Crystal record: Pb3Zn3STe5 (P3m1)

Pb3Zn3STe5 was derived from Hg3Zn3STe5 (P3m1; itself made from ZnTe by substitution) by replacing Hg by Pb.

Structure relaxed by r2SCAN in the program VASP. Also run on that structure: the hybrid HSE06 (VASP). Relaxed separately: PBEsol (Quantum ESPRESSO).

Computing times, on virtual CPUs of a shared Intel Xeon server
Method | k-points | One run
r2SCAN (VASP) | 7×7×1 | not given
r2SCAN (GPAW) | 7×7×1 | 16 min on 8 CPUs
PBEsol (Quantum ESPRESSO) | 7×7×1 | not given
HSE06 (VASP) | 4×4×1 | not given
One run is the wall time to compute the 12-atom cell from scratch, at fixed geometry with those k-points, plus any analysis of its bands, orbitals and charges, which differs between methods.

A machine-learned potential finds that this structure, once disturbed, distorts and gains at least 53 meV per atom. Spin-orbit coupling is left out of the properties listed below, though the crystal holds Pb and Te. The formation energy's elemental references include the S8 molecule.

Method | Band gap (eV) | Formation energy (eV/atom) | Volume per atom (Å³) | Harmonic-mean electron mass (m_e)
r2SCAN | 0.96 | −0.423 | 34.88 | 0.487
HSE06 | 1.35 | n/a | n/a | n/a
PBEsol | 0.69 | −0.256 | 33.71 | n/a

In r2SCAN the gap is indirect; the valence edge is mainly Te p. Local-orbital PBEsol+D3(BJ) in the program SIESTA disagrees on the formation energy, giving −0.122 eV/atom.

At 0 K, the machine-learned potential PET-OMat-S+D3(BJ) finds a vibration that is very soft or unstable.

The crystal is trigonal (P3m1). Its primitive cell in fractional coordinates:
a, b, c = 4.355, 4.355, 25.487 Å; α, β, γ = 90°, 90°, 120°
S 0.3333 0.6667 0.1197
Zn 0.3333 0.6667 0.3369
Zn 0.3333 0.6667 0.6822
Zn 0.6667 0.3333 0.8203
Te 0.6667 0.3333 0.3053
Te 0.3333 0.6667 0.4441
Te 0.6667 0.3333 0.6498
Te 0.3333 0.6667 0.7902
Te 0.6667 0.3333 0.9281
Pb 0.3333 0.6667 0.9948
Pb 0.6667 0.3333 0.168
Pb 0.6667 0.3333 0.5106